Orthorhombic MgZnZr2Bi2 from first principles

MgZnZr2Bi2 was built from MgZrBi (P4/nmm) by replacing 50% of the Mg by Zn in an ordered pattern.

How was it computed?
The DFT code relaxed the cell in r2SCAN, with the DFT code's soft PAW datasets, plane waves to 500 eV, Gaussian smearing of 0.1 eV. A copy was also relaxed with the hybrid HSE06 and PBEsol.

Computing times, on virtual CPUs of a shared AMD EPYC server
Method | k-points | One run
r2SCAN | 6×6×6 | 1.8 min on 1 CPU
PBEsol | 6×6×6 | 82 s on 1 CPU
r2SCAN+SOC | 6×6×6 | 98 s on 4 CPUs
HSE06 | 6×6×6 | 62 s on 12 CPUs
One run is the wall time to compute the 12-atom cell from scratch, at fixed geometry with those k-points, plus any analysis of its bands, orbitals and charges, which differs between methods.

HSE06 tends to make a metal's bands too wide and its moments too large, so a GGA is often nearer to measurement. The density of states is a broadened average over interpolated bands, and can be 20% or more from the value at the Fermi level itself.

Where are the atoms?
data_MgZnZr2Bi2
_symmetry_space_group_name_H-M 'Imma'
_symmetry_Int_Tables_number 74
_cell_length_a 6.209
_cell_length_b 6.223
_cell_length_c 14.723
_cell_angle_alpha 90
_cell_angle_beta 90
_cell_angle_gamma 90
loop_
_atom_site_label
_atom_site_fract_x
_atom_site_fract_y
_atom_site_fract_z
Mg1 0 0.25 0.6559
Zn1 0 0.25 0.1351
Zr1 0.251 0 0
Bi1 0 0.75 0.1486
Bi2 0 0.25 0.3434

What does the calculation predict?
Property | Method and value
Formation energy (eV/atom) | r2SCAN gives −0.375, HSE06 gives −0.404, PBEsol gives −0.350
Volume per atom (Å³) | r2SCAN gives 23.70, HSE06 gives 23.53, PBEsol gives 23.02
Bulk modulus (GPa) | PBEsol gives 67
Density of states within 0.4 eV of E_F (states/eV per atom) | r2SCAN gives 0.44, HSE06 gives 0.36, PBEsol gives 0.45
Shear modulus (GPa) | PBEsol gives 33

It has no band gap in r2SCAN, and the states at the Fermi level are mainly Zr d. It has none in HSE06 either.

What is known of its stability?
At 0 K, r2SCAN finds no imaginary vibration at the zone centre. Its r2SCAN energy of mixing from MgZrBi and ZnZrBi in the P4/nmm structure is +12 meV/atom.